CaSc2SnO6 (R-3)

This crystal was derived from CaLa2SnO6 (R-3) by replacing La by Sc.

VASP relaxed the cell in PBE, with PBE PAW potentials (O, Ca_sv, Sc_sv, Sn_d), a 520 eV cutoff, Gaussian smearing of 0.02 eV. That geometry also served for the hybrid HSE06 (VASP) and RPBE (Quantum ESPRESSO). A copy was also relaxed with the machine-learned potential SevenNet-l3i5.

Computing times, on virtual CPUs of a shared server
Method | k-points | One run
PBE (VASP) | 5×5×5 | not given
RPBE (Quantum ESPRESSO) | 5×5×5 | 5.7 min on 2 CPUs
HSE06 (VASP) | 3×3×3 | not given
SevenNet-l3i5 | n/a | under 1 s on 1 CPU
One run is the wall time to compute the 10-atom cell from scratch, at fixed geometry with those k-points, plus any analysis of its bands, orbitals and charges, which differs between methods.

Property | Method and value
Band gap (eV) | PBE gives 3.78, HSE06 gives 5.45, RPBE gives 3.90
Formation energy (eV/atom) | PBE gives −2.817, SevenNet-l3i5 gives −2.810
Volume per atom (Å³) | PBE gives 13.55, SevenNet-l3i5 gives 13.59
Bulk modulus (GPa) | PBE gives 124, SevenNet-l3i5 gives 121
Harmonic-mean electron mass (m_e) | PBE gives 0.655, RPBE gives 0.726
Harmonic-mean hole mass (m_e) | PBE gives 2.65, RPBE gives 2.80
Shear modulus (GPa) | PBE gives 67, SevenNet-l3i5 gives 65

In PBE the gap is indirect; the valence edge is mainly O p.

At 0 K, PBE finds no imaginary vibration at the zone centre.

The crystal is trigonal (R-3). Its primitive cell in fractional coordinates:
a, b, c = 5.944, 5.944, 5.944 Å; α, β, γ = 56.21°, 56.21°, 56.21°
O 0.8118 0.3851 0.0758
O 0.0758 0.8118 0.3851
O 0.3851 0.0758 0.8118
O 0.1882 0.6149 0.9242
O 0.6149 0.9242 0.1882
O 0.9242 0.1882 0.6149
Ca 0.5 0.5 0.5
Sn 0 0 0
Sc 0.8 0.8 0.8
Sc 0.2 0.2 0.2

Ca has 6 O at 2.36 Å; Sc has 6 O at 2.05 to 2.29 Å; Sn has 6 O at 2.11 Å.